Trigonal NaSr2TlCl6 from first principles

The starting structure is a calculated one from the Alexandria database (agm004962707).

How was it computed?
The geometry is from r2SCAN (our DFT code, 500 eV cutoff) under symmetry constraints. Single-point runs followed with the hybrid HSE06 (VASP). Values from PBEsol (our DFT code) follow a separate relaxation.

Computing times, on virtual CPUs of a shared AMD EPYC server
Method | k-points | One run
r2SCAN (our DFT code) | 4×4×4 | 49 s on 1 CPU
PBEsol (our DFT code) | 4×4×4 | 28 s on 1 CPU
TPSS (VASP) | 4×4×4 | not given
DD-r2SCANH (VASP) | 2×2×2 | not given
HSE06 (VASP) | 2×2×2 | not given
HSE06+BSE (VASP) | 4×4×4 | not given
One run is the wall time to compute the 10-atom cell from scratch, at fixed geometry with those k-points, plus any analysis of its bands, orbitals and charges, which differs between methods. One run of DD-r2SCANH (VASP) leaves out the run for its permittivity. The time of a method with +BSE in its name includes its semilocal bands and screening, but not the run whose gap it borrows.

Spin-orbit coupling is left out of the properties listed below, though the crystal holds Tl.

Where are the atoms?
The crystal is trigonal (R3). Its primitive cell in POSCAR format:
NaSr2TlCl6
1.0
3.7368 2.1575 6.5398
-3.7368 2.1575 6.5398
0 -4.3149 6.5398
Na Cl Sr Tl
1 6 2 1
Direct
0.9996 0.9996 0.9996
0.0813 0.3978 0.7063
0.3978 0.7063 0.0813
0.7063 0.0813 0.3978
0.9455 0.5947 0.1568
0.5947 0.1568 0.9455
0.1568 0.9455 0.5947
0.7971 0.7971 0.7971
0.3056 0.3056 0.3056
0.5157 0.5157 0.5157

Na has 6 Cl at 2.86 to 2.90 Å; Sr has 6 Cl at 2.86 to 2.92 Å; Tl has 6 Cl at 3.11 to 3.32 Å.

What is known of its stability?
At 0 K, r2SCAN finds no imaginary vibration at the zone centre.

What does the calculation predict?
Band gap (eV): r2SCAN gives 4.82, HSE06 gives 5.41, PBEsol gives 4.32
Formation energy (eV/atom): r2SCAN gives −2.325, PBEsol gives −2.069
Volume per atom (Å³): r2SCAN gives 31.63, PBEsol gives 30.76
Mean static permittivity: r2SCAN gives 7.3, PBEsol gives 7.6
Bulk modulus (GPa): PBEsol gives 23
Harmonic-mean electron mass (m_e): r2SCAN gives 1.046, PBEsol gives 0.996

In r2SCAN the gap is direct; the valence edge is mainly Cl p and Tl s. The hybrid DD-r2SCANH in the program VASP disagrees on the band gap, giving 7.08 eV. Excitons were added by the Bethe-Salpeter equation (HSE06+BSE, in VASP), on PBEsol bands moved rigidly to the gap of HSE06. In tests, such excitons' binding energies lay up to 35% above those of published calculations. The ions are held still. In a polar crystal their screening weakens the real binding, at times severalfold if it is well under 1 eV. The equation's k-mesh and limited bands can put its refractive index 5% off, or 10% near the absorption edge. HSE06's gap is often 1 to 3 eV too narrow in a wide-gap crystal, and about 1 eV in a thin film, which puts the excitons too low by as much, and an index up to 15% too high. In HSE06+BSE, the lowest direct exciton's binding energy is 1.03 eV, the lowest bright exciton's energy is 4.38 eV and the mean refractive index at 589 nm is 1.88. The binding energy counts from the smallest direct gap, and that exciton is bright.